Relaxed structures: IrCoCu2Al6

In IrCoCu2Al6, one Ir atom in 4 was replaced by Mn, Pt or Au. All runs used one cell of 40 atoms, in which the atoms and the lattice relaxed.

IrCoCu2Al6 (P3m1), relaxed in r2SCAN+rVV10:
{"group": "P3m1", "cell": {"a": 4.087, "c": 10.022}, "sites": [["Al", "1a", 0, 0, 0.3302], ["Al", "1a", 0, 0, 0.8094], ["Al", "1b", "1/3", "2/3", 0.1794], ["Al", "1b", "1/3", "2/3", 0.6739], ["Al", "1c", "2/3", "1/3", 0.5269], ["Al", "1c", "2/3", "1/3", 0.9784], ["Co", "1a", 0, 0, 0.5661], ["Cu", "1a", 0, 0, 0.0814], ["Cu", "1b", "1/3", "2/3", 0.4263], ["Ir", "1b", "1/3", "2/3", 0.928]]}

IrCoCu2Al6 (P3m1), relaxed in HSE06:
{"group": "P3m1", "cell": {"a": 4.098, "c": 10.066}, "sites": [["Al", "1a", 0, 0, 0.3323], ["Al", "1a", 0, 0, 0.8078], ["Al", "1b", "1/3", "2/3", 0.1785], ["Al", "1b", "1/3", "2/3", 0.675], ["Al", "1c", "2/3", "1/3", 0.5313], ["Al", "1c", "2/3", "1/3", 0.9723], ["Co", "1a", 0, 0, 0.5663], ["Cu", "1a", 0, 0, 0.0805], ["Cu", "1b", "1/3", "2/3", 0.4275], ["Ir", "1b", "1/3", "2/3", 0.9286]]}

Mn substituting for Ir in IrCoCu2Al6 (P3m1), 1 in 4, relaxed in r2SCAN:
{"group": "P3m1", "cell": {"a": 8.161, "c": 10.039}, "sites": [["Al", "1a", 0, 0, 0.32], ["Al", "1a", 0, 0, 0.8274], ["Al", "1b", "1/3", "2/3", 0.1914], ["Al", "1b", "1/3", "2/3", 0.6707], ["Al", "1c", "2/3", "1/3", 0.0229], ["Al", "1c", "2/3", "1/3", 0.4749], ["Al", "3d", 0.1626, 0.3253, 0.0238], ["Al", "3d", 0.1667, 0.3334, 0.4726], ["Al", "3d", 0.3247, 0.1623, 0.1877], ["Al", "3d", 0.3335, 0.1667, 0.6699], ["Al", "3d", 0.501, 0.002, 0.8207], ["Al", "3d", 0.5016, 0.0032, 0.3253], ["Co", "1b", "1/3", "2/3", 0.4344], ["Co", "3d", 0.3338, 0.1669, 0.4337], ["Cu", "1a", 0, 0, 0.5737], ["Cu", "1b", "1/3", "2/3", 0.9195], ["Cu", "3d", 0.0005, 0.5003, 0.5736], ["Cu", "3d", 0.3311, 0.1656, 0.9192], ["Ir", "3d", 0.0025, 0.5012, 0.0719], ["Mn", "1a", 0, 0, 0.0698]]}

Mn substituting for Ir in IrCoCu2Al6 (P3m1), 1 in 4, relaxed in PBEsol:
{"group": "P3m1", "cell": {"a": 8.148, "c": 10.029}, "sites": [["Al", "1a", 0, 0, 0.3201], ["Al", "1a", 0, 0, 0.8269], ["Al", "1b", "1/3", "2/3", 0.1916], ["Al", "1b", "1/3", "2/3", 0.6712], ["Al", "1c", "2/3", "1/3", 0.022], ["Al", "1c", "2/3", "1/3", 0.4759], ["Al", "3d", 0.1626, 0.3252, 0.0224], ["Al", "3d", 0.1667, 0.3333, 0.4732], ["Al", "3d", 0.3247, 0.1624, 0.1879], ["Al", "3d", 0.3333, 0.1667, 0.6703], ["Al", "3d", 0.5007, 0.0014, 0.8205], ["Al", "3d", 0.5018, 0.0035, 0.3252], ["Co", "1b", "1/3", "2/3", 0.4346], ["Co", "3d", 0.3338, 0.1669, 0.4338], ["Cu", "1a", 0, 0, 0.5732], ["Cu", "1b", "1/3", "2/3", 0.9205], ["Cu", "3d", 0.0006, 0.5003, 0.5732], ["Cu", "3d", 0.3314, 0.1657, 0.9199], ["Ir", "3d", 0.0025, 0.5012, 0.0718], ["Mn", "1a", 0, 0, 0.0698]]}

Mn substituting for Ir in IrCoCu2Al6 (P3m1), 1 in 4, relaxed in r2SCAN+rVV10:
{"group": "P3m1", "cell": {"a": 8.143, "c": 10.022}, "sites": [["Al", "1a", 0, 0, 0.32], ["Al", "1a", 0, 0, 0.8272], ["Al", "1b", "1/3", "2/3", 0.1916], ["Al", "1b", "1/3", "2/3", 0.6709], ["Al", "1c", "2/3", "1/3", 0.0222], ["Al", "1c", "2/3", "1/3", 0.4752], ["Al", "3d", 0.1626, 0.3253, 0.0232], ["Al", "3d", 0.1667, 0.3334, 0.4728], ["Al", "3d", 0.3247, 0.1624, 0.1877], ["Al", "3d", 0.3335, 0.1667, 0.6701], ["Al", "3d", 0.5009, 0.0019, 0.8206], ["Al", "3d", 0.5016, 0.0033, 0.3253], ["Co", "1b", "1/3", "2/3", 0.4345], ["Co", "3d", 0.3338, 0.1669, 0.4338], ["Cu", "1a", 0, 0, 0.5736], ["Cu", "1b", "1/3", "2/3", 0.9198], ["Cu", "3d", 0.0006, 0.5003, 0.5736], ["Cu", "3d", 0.3313, 0.1656, 0.9194], ["Ir", "3d", 0.0025, 0.5013, 0.0719], ["Mn", "1a", 0, 0, 0.0697]]}

Mn substituting for Ir in IrCoCu2Al6 (P3m1), 1 in 4, relaxed in HSE06:
{"group": "P3m1", "cell": {"a": 8.159, "c": 10.078}, "sites": [["Al", "1a", 0, 0, 0.3184], ["Al", "1a", 0, 0, 0.8307], ["Al", "1b", "1/3", "2/3", 0.1927], ["Al", "1b", "1/3", "2/3", 0.6687], ["Al", "1c", "2/3", "1/3", 0.0287], ["Al", "1c", "2/3", "1/3", 0.4712], ["Al", "3d", 0.1618, 0.3236, 0.0288], ["Al", "3d", 0.1667, 0.3334, 0.4681], ["Al", "3d", 0.3238, 0.1619, 0.1892], ["Al", "3d", 0.3331, 0.1665, 0.6685], ["Al", "3d", 0.5013, 0.0027, 0.8213], ["Al", "3d", 0.5018, 0.0036, 0.3238], ["Co", "1b", "1/3", "2/3", 0.4339], ["Co", "3d", 0.3342, 0.1671, 0.434], ["Cu", "1a", 0, 0, 0.5725], ["Cu", "1b", "1/3", "2/3", 0.9204], ["Cu", "3d", 0.0008, 0.5004, 0.5722], ["Cu", "3d", 0.3323, 0.1662, 0.9199], ["Ir", "3d", 0.0027, 0.5014, 0.0711], ["Mn", "1a", 0, 0, 0.0719]]}

Pt substituting for Ir in IrCoCu2Al6 (P3m1), 1 in 4, relaxed in r2SCAN:
{"group": "P3m1", "cell": {"a": 8.203, "c": 10.024}, "sites": [["Al", "1a", 0, 0, 0.3288], ["Al", "1a", 0, 0, 0.8197], ["Al", "1b", "1/3", "2/3", 0.1895], ["Al", "1b", "1/3", "2/3", 0.6695], ["Al", "1c", "2/3", "1/3", 0.0199], ["Al", "1c", "2/3", "1/3", 0.4706], ["Al", "3d", 0.0026, 0.5013, 0.327], ["Al", "3d", 0.1666, 0.3332, 0.4736], ["Al", "3d", 0.1677, 0.3354, 0.0192], ["Al", "3d", 0.3332, 0.1666, 0.6698], ["Al", "3d", 0.3405, 0.1702, 0.1916], ["Al", "3d", 0.5, 0.0001, 0.8206], ["Co", "1b", "1/3", "2/3", 0.4337], ["Co", "3d", 0.3329, 0.1664, 0.4337], ["Cu", "1a", 0, 0, 0.5743], ["Cu", "1b", "1/3", "2/3", 0.9177], ["Cu", "3d", 0.3335, 0.1667, 0.9191], ["Cu", "3d", 0.5002, 0.0005, 0.5741], ["Ir", "3d", 0.5001, 0.0003, 0.072], ["Pt", "1a", 0, 0, 0.0743]]}

Pt substituting for Ir in IrCoCu2Al6 (P3m1), 1 in 4, relaxed in PBEsol:
{"group": "P3m1", "cell": {"a": 8.188, "c": 10.016}, "sites": [["Al", "1a", 0, 0, 0.3287], ["Al", "1a", 0, 0, 0.8194], ["Al", "1b", "1/3", "2/3", 0.1896], ["Al", "1b", "1/3", "2/3", 0.6699], ["Al", "1c", "2/3", "1/3", 0.0182], ["Al", "1c", "2/3", "1/3", 0.4713], ["Al", "3d", 0.0028, 0.5014, 0.3269], ["Al", "3d", 0.1666, 0.3332, 0.4746], ["Al", "3d", 0.1676, 0.3353, 0.0176], ["Al", "3d", 0.3332, 0.1666, 0.6703], ["Al", "3d", 0.3403, 0.1702, 0.1917], ["Al", "3d", 0.5001, 0.0001, 0.8202], ["Co", "1b", "1/3", "2/3", 0.4338], ["Co", "3d", 0.3329, 0.1664, 0.4339], ["Cu", "1a", 0, 0, 0.574], ["Cu", "1b", "1/3", "2/3", 0.9184], ["Cu", "3d", 0.3335, 0.1668, 0.9198], ["Cu", "3d", 0.5003, 0.0005, 0.5737], ["Ir", "3d", 0.5001, 0.0002, 0.072], ["Pt", "1a", 0, 0, 0.0743]]}

Pt substituting for Ir in IrCoCu2Al6 (P3m1), 1 in 4, relaxed in r2SCAN+rVV10:
{"group": "P3m1", "cell": {"a": 8.184, "c": 10.008}, "sites": [["Al", "1a", 0, 0, 0.3289], ["Al", "1a", 0, 0, 0.8196], ["Al", "1b", "1/3", "2/3", 0.1895], ["Al", "1b", "1/3", "2/3", 0.6696], ["Al", "1c", "2/3", "1/3", 0.0192], ["Al", "1c", "2/3", "1/3", 0.4708], ["Al", "3d", 0.0026, 0.5013, 0.327], ["Al", "3d", 0.1666, 0.3333, 0.4739], ["Al", "3d", 0.1677, 0.3354, 0.0184], ["Al", "3d", 0.3332, 0.1666, 0.67], ["Al", "3d", 0.3404, 0.1702, 0.1916], ["Al", "3d", 0.5001, 0.0001, 0.8205], ["Co", "1b", "1/3", "2/3", 0.4338], ["Co", "3d", 0.3329, 0.1664, 0.4338], ["Cu", "1a", 0, 0, 0.5743], ["Cu", "1b", "1/3", "2/3", 0.9179], ["Cu", "3d", 0.3335, 0.1667, 0.9193], ["Cu", "3d", 0.5002, 0.0005, 0.5741], ["Ir", "3d", 0.5001, 0.0003, 0.0721], ["Pt", "1a", 0, 0, 0.0743]]}

Pt substituting for Ir in IrCoCu2Al6 (P3m1), 1 in 4, relaxed in HSE06:
{"group": "P3m1", "cell": {"a": 8.212, "c": 10.047}, "sites": [["Al", "1a", 0, 0, 0.3273], ["Al", "1a", 0, 0, 0.8196], ["Al", "1b", "1/3", "2/3", 0.191], ["Al", "1b", "1/3", "2/3", 0.6675], ["Al", "1c", "2/3", "1/3", 0.0248], ["Al", "1c", "2/3", "1/3", 0.4664], ["Al", "3d", 0, 0.5, 0.8216], ["Al", "3d", 0.003, 0.5015, 0.3261], ["Al", "3d", 0.1665, 0.3331, 0.4697], ["Al", "3d", 0.168, 0.3359, 0.0254], ["Al", "3d", 0.3331, 0.1666, 0.6677], ["Al", "3d", 0.341, 0.1705, 0.1931], ["Co", "1b", "1/3", "2/3", 0.4336], ["Co", "3d", 0.3329, 0.1664, 0.4334], ["Cu", "1a", 0, 0, 0.5727], ["Cu", "1b", "1/3", "2/3", 0.919], ["Cu", "3d", 0.3334, 0.1667, 0.9204], ["Cu", "3d", 0.5003, 0.0005, 0.5729], ["Ir", "3d", 0.5002, 0.0004, 0.0716], ["Pt", "1a", 0, 0, 0.0725]]}

Au substituting for Ir in IrCoCu2Al6 (P3m1), 1 in 4, relaxed in r2SCAN:
{"group": "P3m1", "cell": {"a": 8.219, "c": 10.028}, "sites": [["Al", "1a", 0, 0, 0.3339], ["Al", "1a", 0, 0, 0.8184], ["Al", "1b", "1/3", "2/3", 0.1883], ["Al", "1b", "1/3", "2/3", 0.6694], ["Al", "1c", "2/3", "1/3", 0.0157], ["Al", "1c", "2/3", "1/3", 0.468], ["Al", "3d", 0.0062, 0.5031, 0.3282], ["Al", "3d", 0.1666, 0.3333, 0.475], ["Al", "3d", 0.1699, 0.3399, 0.0133], ["Al", "3d", 0.3336, 0.1668, 0.6703], ["Al", "3d", 0.3502, 0.1751, 0.1935], ["Al", "3d", 0.5003, 0.0007, 0.8202], ["Au", "1a", 0, 0, 0.0792], ["Co", "1b", "1/3", "2/3", 0.4336], ["Co", "3d", 0.3326, 0.1663, 0.4338], ["Cu", "1a", 0, 0, 0.5759], ["Cu", "1b", "1/3", "2/3", 0.916], ["Cu", "3d", 0.3333, 0.1666, 0.9193], ["Cu", "3d", 0.5005, 0.001, 0.5746], ["Ir", "3d", 0.5004, 0.0008, 0.0723]]}

Au substituting for Ir in IrCoCu2Al6 (P3m1), 1 in 4, relaxed in PBEsol:
{"group": "P3m1", "cell": {"a": 8.204, "c": 10.02}, "sites": [["Al", "1a", 0, 0, 0.3337], ["Al", "1a", 0, 0, 0.8182], ["Al", "1b", "1/3", "2/3", 0.1882], ["Al", "1b", "1/3", "2/3", 0.6698], ["Al", "1c", "2/3", "1/3", 0.0142], ["Al", "1c", "2/3", "1/3", 0.4685], ["Al", "3d", 0.0066, 0.5033, 0.3281], ["Al", "3d", 0.1666, 0.3333, 0.4761], ["Al", "3d", 0.1697, 0.3394, 0.0119], ["Al", "3d", 0.3337, 0.1669, 0.6708], ["Al", "3d", 0.35, 0.175, 0.1936], ["Al", "3d", 0.5003, 0.0006, 0.8198], ["Au", "1a", 0, 0, 0.0792], ["Co", "1b", "1/3", "2/3", 0.4337], ["Co", "3d", 0.3326, 0.1663, 0.434], ["Cu", "1a", 0, 0, 0.5755], ["Cu", "1b", "1/3", "2/3", 0.9166], ["Cu", "3d", 0.3334, 0.1667, 0.9201], ["Cu", "3d", 0.5006, 0.0011, 0.5741], ["Ir", "3d", 0.5004, 0.0007, 0.0723]]}

Au substituting for Ir in IrCoCu2Al6 (P3m1), 1 in 4, relaxed in r2SCAN+rVV10:
{"group": "P3m1", "cell": {"a": 8.2, "c": 10.011}, "sites": [["Al", "1a", 0, 0, 0.3338], ["Al", "1a", 0, 0, 0.8184], ["Al", "1b", "1/3", "2/3", 0.1884], ["Al", "1b", "1/3", "2/3", 0.6696], ["Al", "1c", "2/3", "1/3", 0.0152], ["Al", "1c", "2/3", "1/3", 0.4683], ["Al", "3d", 0.0062, 0.5031, 0.3282], ["Al", "3d", 0.1666, 0.3333, 0.4754], ["Al", "3d", 0.1698, 0.3397, 0.0125], ["Al", "3d", 0.3336, 0.1668, 0.6704], ["Al", "3d", 0.3499, 0.175, 0.1935], ["Al", "3d", 0.5004, 0.0007, 0.82], ["Au", "1a", 0, 0, 0.0793], ["Co", "1b", "1/3", "2/3", 0.4337], ["Co", "3d", 0.3326, 0.1663, 0.4339], ["Cu", "1a", 0, 0, 0.5759], ["Cu", "1b", "1/3", "2/3", 0.9162], ["Cu", "3d", 0.3332, 0.1666, 0.9196], ["Cu", "3d", 0.5005, 0.001, 0.5745], ["Ir", "3d", 0.5004, 0.0007, 0.0724]]}

Au substituting for Ir in IrCoCu2Al6 (P3m1), 1 in 4, relaxed in HSE06:
{"group": "P3m1", "cell": {"a": 8.233, "c": 10.047}, "sites": [["Al", "1a", 0, 0, 0.3317], ["Al", "1a", 0, 0, 0.817], ["Al", "1b", "1/3", "2/3", 0.1901], ["Al", "1b", "1/3", "2/3", 0.6676], ["Al", "1c", "2/3", "1/3", 0.0203], ["Al", "1c", "2/3", "1/3", 0.464], ["Al", "3d", 0.0067, 0.5033, 0.3275], ["Al", "3d", 0.1665, 0.333, 0.4713], ["Al", "3d", 0.1706, 0.3412, 0.0206], ["Al", "3d", 0.3336, 0.1668, 0.6682], ["Al", "3d", 0.3508, 0.1754, 0.1951], ["Al", "3d", 0.5003, 0.0007, 0.821], ["Au", "1a", 0, 0, 0.0756], ["Co", "1b", "1/3", "2/3", 0.4335], ["Co", "3d", 0.3326, 0.1663, 0.4334], ["Cu", "1a", 0, 0, 0.5737], ["Cu", "1b", "1/3", "2/3", 0.9174], ["Cu", "3d", 0.3331, 0.1666, 0.9207], ["Cu", "3d", 0.5005, 0.0011, 0.5734], ["Ir", "3d", 0.5006, 0.0012, 0.0719]]}
